Relaxed structures: MgAl2S2Se2

The amount of I in strained MgAl2S2Se2 was varied, by putting it in place of one Se atom in cells of 28 and 14 atoms. In each cell the atoms and the lattice normal to the strained plane relaxed.

I substituting for Se in MgAl2S2Se2 (R-3m), under -2.4% of biaxial strain in the (0001) plane (on the ordered crystal's own axes), 12.5% I, spin-polarized, relaxed in PBE+D3(BJ) (VASP):
{"group": "R3m", "cell": {"a": 7.389, "c": 38.145}, "sites": [["Al", "3a", 0, 0, 0.2405], ["Al", "3a", 0, 0, 0.7595], ["Al", "9b", 0.0008, 0.5004, 0.2411], ["Al", "9b", 0.2006, 0.4013, 0.0905], ["I", "3a", 0, 0, 0.1202], ["Mg", "3a", 0, 0, 0.999], ["Mg", "9b", 0.0027, 0.5014, 0.0001], ["S", "3a", 0, 0, 0.2969], ["S", "3a", 0, 0, 0.7029], ["S", "9b", 0.002, 0.501, 0.2977], ["S", "9b", 0.0039, 0.502, 0.7019], ["Se", "3a", 0, 0, 0.8777], ["Se", "9b", 0.1671, 0.3342, 0.2104], ["Se", "9b", 0.1725, 0.345, 0.4594]]}

I substituting for Se in MgAl2S2Se2 (R-3m), under -2.4% of biaxial strain in the (0001) plane (on the ordered crystal's own axes), 25% I, relaxed in PBE+D3(BJ) (VASP):
14
Lattice="-1.8471 -3.1993 0 1.8471 -3.1993 0 0 -2.1329 25.4883" pbc="T T T"
S -0.278 -4.41 1.533
Al 1.569 -3.344 2.977
I -0.278 -2.277 4.824
Se -0.278 -4.41 8.169
Al -0.278 -6.543 9.324
S -0.278 -6.543 11.487
Mg -0.278 -4.41 12.836
S -0.278 -2.277 14.203
Al -0.278 -2.277 16.358
Se -0.278 -4.41 17.519
Se -0.278 -2.277 20.759
Al -0.278 -4.41 21.899
S -0.278 -4.41 24.087
Mg 1.569 -5.477 25.359
